Crystal record: Pt3RuNi4 (Pmm2)

This crystal was derived from Co3PdNi4 (Pmm2; itself made from Ni by substitution) by replacing Co by Pt, then replacing Pd by Ru.

Method
We optimised the atoms and lattice with plane-wave PBEsol in our DFT code, keeping the symmetry. For comparison we relaxed it with the hybrid HSE06 (our DFT code), the machine-learned potential MACE-MPA-0 and r2SCAN (our DFT code).

Computing times, on virtual CPUs of a shared AMD EPYC server
Method | k-points | One run
PBEsol (our DFT code) | 14×10×4 | 4 min on 2 CPUs
r2SCAN (our DFT code) | 14×10×4 | 3.2 min on 2 CPUs
MGGAC (VASP) | 14×10×4 | not given
HSE06 (our DFT code) | 11×8×3 | 2.5 min on 8 CPUs
MACE-MPA-0 | n/a | under 1 s on 1 CPU
One run is the wall time to compute the 8-atom cell from scratch, at fixed geometry with those k-points, plus any analysis of its bands, orbitals and charges, which differs between methods.

HSE06 tends to make a metal's bands too wide and its moments too large, so a GGA is often nearer to measurement. The density of states is a broadened average over interpolated bands, and can be 20% or more from the value at the Fermi level itself. Bulk Pt3RuNi4 was computed with parallel spins. At its relaxed geometry under PBEsol, one antiparallel start ends within 15 meV per magnetic atom, so the true order is left open.

Properties
Property | PBEsol | HSE06 | MACE-MPA-0 | r2SCAN
Formation energy (eV/atom) | 0.014 | n/a | −0.001 | n/a
Spin moment per atom (μB) | 0.28 | 0.65 | n/a | 0.46
Volume per atom (Å³) | 12.67 | n/a | 13.25 | n/a
Bulk modulus (GPa) | 260 | n/a | 231 | n/a
Density of states at E_F (states/eV per atom) | 1.58 | 0.45 | n/a | 1.14
Shear modulus (GPa) | 99 | n/a | 84 | n/a

It has no band gap in PBEsol, and the states at the Fermi level are mainly Ni d and Pt d. It has none in HSE06 either.

Stability
At 0 K, PBEsol finds no imaginary vibration at the zone centre.

Structure
data_Pt3RuNi4
_symmetry_space_group_name_H-M 'Pmm2'
_symmetry_Int_Tables_number 25
_cell_length_a 2.651
_cell_length_b 3.627
_cell_length_c 10.542
_cell_angle_alpha 90
_cell_angle_beta 90
_cell_angle_gamma 90
loop_
_atom_site_label
_atom_site_fract_x
_atom_site_fract_y
_atom_site_fract_z
Pt1 0 0 0.0051
Pt2 0.5 0.5 0.3828
Pt3 0.5 0.5 0.858
Ni1 0 0 0.2556
Ni2 0 0 0.5076
Ni3 0.5 0.5 0.6202
Ni4 0 0 0.7342
Ru1 0.5 0.5 0.1364